Relaxed structures: Cu2ZnSiSe4

In Cu2ZnSiSe4, one Zn atom in 4 was replaced by Ga, Cd or In. All runs used one cell of 32 atoms, in which the atoms and the lattice relaxed.

Cu2ZnSiSe4 (Pmn21), relaxed in PBEsol:
{"group": "Pmn2_1", "cell": {"a": 7.705, "b": 6.713, "c": 6.408}, "sites": [["Cu", "4b", 0.2478, 0.8262, 0.0018], ["Se", "2a", 0, 0.3168, 0.3523], ["Se", "2a", 0, 0.6547, 0.8747], ["Se", "4b", 0.2413, 0.1609, 0.8709], ["Si", "2a", 0, 0.3313, 0.9916], ["Zn", "2a", 0, 0.6521, 0.4916]]}

Cu2ZnSiSe4 (Pmn21), relaxed in r2SCAN+D3(BJ)-ATM:
{"group": "Pmn2_1", "cell": {"a": 7.703, "b": 6.74, "c": 6.427}, "sites": [["Cu", "4b", 0.2477, 0.8266, 0.0022], ["Se", "2a", 0, 0.3186, 0.3493], ["Se", "2a", 0, 0.651, 0.8741], ["Se", "4b", 0.2403, 0.1626, 0.8722], ["Si", "2a", 0, 0.3311, 0.9918], ["Zn", "2a", 0, 0.6518, 0.4916]]}

Ga substituting for Zn in Cu2ZnSiSe4 (Pmn21), 1 in 4, relaxed in r2SCAN:
32
Lattice="0 6.7587 6.4696 0 -6.7167 6.4255 7.8765 -0.021 -6.4475" pbc="T T T"
Cu 5.897 1.178 -3.229
Se 5.888 -1.127 -2.414
Cu 1.97 -1.177 0.017
Cu 5.928 -1.188 -0.011
Zn 3.934 2.34 0.062
Se 5.999 -5.628 0.802
Se 1.877 1.11 0.824
Se 5.991 1.1 0.817
Se 3.943 -2.141 0.972
Zn 0 -2.362 3.247
Cu 1.979 1.199 3.218
Cu 5.869 1.197 3.204
Si 3.869 -2.212 3.282
Si 4.007 4.526 3.304
Se 3.941 -4.386 4.015
Se 1.989 -1.106 4.034
Se 3.935 2.352 4.037
Se 5.674 -1.051 4.086
Se 2.203 5.687 4.108
Se 0 2.13 4.197
Si 0 -4.509 6.448
Cu 1.949 -1.167 6.437
Cu 5.907 -1.156 6.465
Si 0 2.236 6.505
Zn 3.942 2.361 6.509
Se 0 -2.343 7.204
Se 0 4.414 7.235
Se 1.885 1.121 7.264
Se 3.934 -2.12 7.419
Cu 2.007 1.218 9.652
Ga 0 -2.187 9.776
Se 0 2.117 10.607

Ga substituting for Zn in Cu2ZnSiSe4 (Pmn21), 1 in 4, relaxed in PBEsol:
32
Lattice="0 6.6997 6.4205 0 -6.6617 6.3806 7.8442 -0.019 -6.4005" pbc="T T T"
Cu 5.868 1.171 -3.207
Se 5.866 -1.099 -2.383
Cu 1.957 -1.169 0.016
Cu 5.9 -1.177 -0.005
Zn 3.919 2.318 0.058
Se 5.962 -5.591 0.805
Se 1.882 1.089 0.825
Se 5.954 1.079 0.82
Se 3.925 -2.108 0.94
Zn 0 -2.331 3.231
Cu 1.977 1.19 3.193
Cu 5.853 1.188 3.184
Si 3.857 -2.196 3.257
Si 3.988 4.485 3.276
Se 3.924 -4.379 3.981
Se 1.978 -1.08 4.018
Se 3.92 2.301 4.001
Se 5.679 -1.037 4.058
Se 0 2.08 4.148
Se 2.166 5.644 4.078
Si 0 -4.47 6.409
Cu 1.944 -1.158 6.395
Cu 5.887 -1.15 6.417
Si 0 2.217 6.466
Zn 3.926 2.337 6.459
Se 0 -2.29 7.154
Se 1.89 1.098 7.22
Se 0 4.406 7.183
Se 3.919 -2.089 7.34
Cu 1.991 1.207 9.585
Ga 0 -2.193 9.711
Se 0 2.093 10.513

Ga substituting for Zn in Cu2ZnSiSe4 (Pmn21), 1 in 4, relaxed in r2SCAN+D3(BJ)-ATM:
32
Lattice="0 6.7266 6.4454 0 -6.6823 6.3989 7.8429 -0.0222 -6.4222" pbc="T T T"
Cu 5.87 1.174 -3.218
Se 5.866 -1.119 -2.404
Cu 1.961 -1.173 0.017
Cu 5.903 -1.183 -0.013
Zn 3.917 2.325 0.062
Se 5.971 -5.602 0.799
Se 1.872 1.102 0.822
Se 5.964 1.092 0.813
Se 3.927 -2.13 0.965
Zn 0 -2.349 3.234
Cu 1.973 1.196 3.204
Cu 5.846 1.192 3.189
Si 3.852 -2.201 3.268
Si 3.991 4.503 3.292
Se 3.924 -4.368 4
Se 1.977 -1.097 4.018
Se 3.919 2.337 4.023
Se 5.653 -1.043 4.071
Se 2.19 5.662 4.094
Se 0 2.123 4.177
Si 0 -4.485 6.424
Cu 1.94 -1.161 6.409
Cu 5.882 -1.151 6.439
Si 0 2.226 6.479
Zn 3.926 2.348 6.484
Se 0 -2.327 7.183
Se 1.879 1.114 7.235
Se 0 4.398 7.209
Se 3.916 -2.108 7.388
Cu 1.997 1.214 9.611
Ga 0 -2.169 9.741
Se 0 2.107 10.565

Cd substituting for Zn in Cu2ZnSiSe4 (Pmn21), 1 in 4, relaxed in r2SCAN:
32
Lattice="0 6.7836 6.4809 0 -6.7837 6.4809 7.8054 0 -6.4809" pbc="T T T"
Cu 5.817 1.168 -3.261
Se 5.802 -1.125 -2.44
Cu 1.948 -1.176 0.04
Cu 5.836 -1.163 -0.041
Zn 3.903 2.362 0.059
Se 5.943 -5.661 0.827
Se 1.862 1.123 0.827
Se 5.923 1.098 0.842
Se 3.913 -2.167 0.993
Cu 1.989 1.168 3.22
Cu 5.804 1.211 3.223
Zn 0 -2.396 3.27
Si 3.879 -2.236 3.304
Si 3.926 4.548 3.304
Se 2.004 -1.125 4.041
Se 3.921 -4.401 4.063
Se 5.649 -1.033 4.131
Se 3.885 2.383 4.063
Se 2.156 5.751 4.131
Se 0 2.015 4.267
Cu 1.97 -1.163 6.44
Si 0 -4.542 6.494
Cu 5.857 -1.176 6.521
Si 0 2.208 6.55
Zn 3.903 2.362 6.54
Se 0 -2.354 7.143
Se 1.882 1.098 7.323
Se 0 4.396 7.27
Se 3.893 -2.167 7.474
Cu 2.001 1.211 9.704
Cd 0 -2.338 9.777
Se 0 2.119 10.667

Cd substituting for Zn in Cu2ZnSiSe4 (Pmn21), 1 in 4, relaxed in PBEsol:
32
Lattice="0 6.7263 6.4364 0 -6.7265 6.4365 7.7661 0.0001 -6.4365" pbc="T T T"
Cu 5.785 1.162 -3.238
Se 5.778 -1.1 -2.415
Cu 1.937 -1.167 0.041
Cu 5.807 -1.155 -0.041
Zn 3.884 2.339 0.059
Se 5.902 -5.627 0.83
Se 1.864 1.1 0.83
Se 5.883 1.076 0.844
Se 3.893 -2.136 0.965
Zn 0 -2.369 3.25
Cu 1.981 1.162 3.199
Cu 5.779 1.202 3.203
Si 3.865 -2.219 3.282
Si 3.901 4.508 3.282
Se 3.899 -4.391 4.034
Se 1.988 -1.1 4.021
Se 3.867 2.335 4.034
Se 5.64 -1.013 4.112
Se 2.126 5.714 4.112
Se 0 1.98 4.218
Cu 1.959 -1.155 6.395
Si 0 -4.502 6.452
Cu 5.83 -1.167 6.477
Si 0 2.193 6.508
Zn 3.882 2.339 6.495
Se 0 -2.305 7.096
Se 0 4.388 7.221
Se 1.883 1.076 7.28
Se 3.873 -2.136 7.401
Cu 1.987 1.202 9.639
Cd 0 -2.329 9.71
Se 0 2.094 10.575

Cd substituting for Zn in Cu2ZnSiSe4 (Pmn21), 1 in 4, relaxed in r2SCAN+D3(BJ)-ATM:
32
Lattice="0 6.7525 6.4569 0 -6.7518 6.4562 7.7694 -0.0003 -6.4565" pbc="T T T"
Cu 5.788 1.163 -3.25
Se 5.778 -1.118 -2.431
Cu 1.938 -1.17 0.04
Cu 5.808 -1.157 -0.043
Zn 3.885 2.349 0.06
Se 5.913 -5.636 0.824
Se 1.856 1.116 0.824
Se 5.893 1.091 0.839
Se 3.895 -2.157 0.988
Cu 1.981 1.163 3.206
Cu 5.776 1.207 3.21
Zn 0 -2.384 3.257
Si 3.862 -2.225 3.292
Si 3.908 4.527 3.292
Se 1.991 -1.118 4.025
Se 3.903 -4.383 4.051
Se 5.625 -1.024 4.118
Se 3.866 2.37 4.051
Se 2.145 5.728 4.118
Se 0 2.005 4.249
Cu 1.962 -1.157 6.413
Si 0 -4.521 6.469
Cu 5.831 -1.17 6.496
Si 0 2.197 6.525
Zn 3.884 2.349 6.516
Se 0 -2.339 7.116
Se 0 4.379 7.244
Se 1.876 1.091 7.296
Se 3.874 -2.157 7.445
Cd 0 -2.324 9.74
Cu 1.993 1.207 9.666
Se 0 2.108 10.626

In substituting for Zn in Cu2ZnSiSe4 (Pmn21), 1 in 4, relaxed in r2SCAN:
32
Lattice="0 6.7763 6.4977 0 -6.7448 6.4647 7.9158 -0.0158 -6.4812" pbc="T T T"
Cu 5.911 1.17 -3.253
Se 5.932 -1.149 -2.456
Cu 5.925 -1.179 -0.045
Cu 1.986 -1.182 0.076
Zn 3.952 2.345 0.063
Se 6.037 -5.634 0.812
Se 1.879 1.127 0.829
Se 6.009 1.091 0.831
Se 3.975 -2.158 0.993
Zn 0 -2.409 3.245
Cu 2.005 1.186 3.228
Cu 5.873 1.231 3.209
Si 3.88 -2.216 3.307
Si 4.036 4.544 3.323
Se 3.979 -4.387 4.048
Se 1.984 -1.133 4.025
Se 3.936 2.374 4.064
Se 5.572 -0.968 4.186
Se 2.344 5.793 4.203
Se 0 2.003 4.262
Cu 1.991 -1.163 6.437
Si 0 -4.536 6.452
Si 0 2.194 6.547
Zn 3.963 2.361 6.544
Cu 5.93 -1.166 6.557
Se 0 -2.345 7.089
Se 0 4.396 7.249
Se 1.907 1.107 7.312
Se 3.941 -2.143 7.474
Cu 2.043 1.246 9.69
In 0 -2.157 9.834
Se 0 2.076 10.637

In substituting for Zn in Cu2ZnSiSe4 (Pmn21), 1 in 4, relaxed in PBEsol:
32
Lattice="0 6.7177 6.447 0 -6.6933 6.4214 7.8735 -0.0122 -6.4342" pbc="T T T"
Cu 5.871 1.163 -3.232
Se 5.896 -1.118 -2.426
Cu 5.889 -1.168 -0.042
Cu 1.969 -1.171 0.075
Zn 3.933 2.324 0.059
Se 5.992 -5.598 0.817
Se 1.882 1.108 0.83
Se 5.963 1.07 0.834
Se 3.951 -2.126 0.959
Zn 0 -2.374 3.23
Cu 2.003 1.175 3.202
Cu 5.851 1.221 3.189
Si 3.869 -2.203 3.28
Si 4.005 4.503 3.293
Se 3.956 -4.383 4.016
Se 1.978 -1.106 4.008
Se 3.918 2.323 4.029
Se 5.576 -0.954 4.159
Se 0 1.939 4.217
Se 2.297 5.752 4.172
Si 0 -4.496 6.414
Cu 1.985 -1.156 6.393
Cu 5.904 -1.158 6.509
Si 0 2.174 6.509
Zn 3.941 2.336 6.494
Se 0 -2.292 7.042
Se 0 4.387 7.197
Se 1.91 1.082 7.268
Se 3.922 -2.114 7.394
Cu 2.023 1.233 9.623
In 0 -2.188 9.77
Se 0 2.058 10.542

In substituting for Zn in Cu2ZnSiSe4 (Pmn21), 1 in 4, relaxed in r2SCAN+D3(BJ)-ATM:
32
Lattice="0 6.7435 6.4745 0 -6.7068 6.436 7.8829 -0.0183 -6.4552" pbc="T T T"
Cu 5.888 1.163 -3.239
Se 5.913 -1.143 -2.447
Cu 5.9 -1.176 -0.047
Cu 1.976 -1.177 0.077
Zn 3.935 2.329 0.064
Se 6.009 -5.607 0.809
Se 1.874 1.119 0.829
Se 5.982 1.083 0.825
Se 3.96 -2.147 0.987
Zn 0 -2.4 3.23
Cu 1.995 1.181 3.217
Cu 5.848 1.227 3.191
Si 3.861 -2.205 3.293
Si 4.022 4.52 3.312
Se 3.963 -4.368 4.032
Se 1.97 -1.125 4.009
Se 3.92 2.357 4.051
Se 5.545 -0.957 4.174
Se 0 2.009 4.237
Se 2.338 5.768 4.193
Si 0 -4.512 6.425
Cu 1.983 -1.157 6.408
Cu 5.907 -1.159 6.533
Si 0 2.187 6.518
Zn 3.948 2.348 6.519
Se 0 -2.328 7.066
Se 0 4.379 7.223
Se 1.9 1.101 7.28
Se 3.923 -2.129 7.442
Cu 2.034 1.245 9.646
In 0 -2.118 9.795
Se 0 2.063 10.594
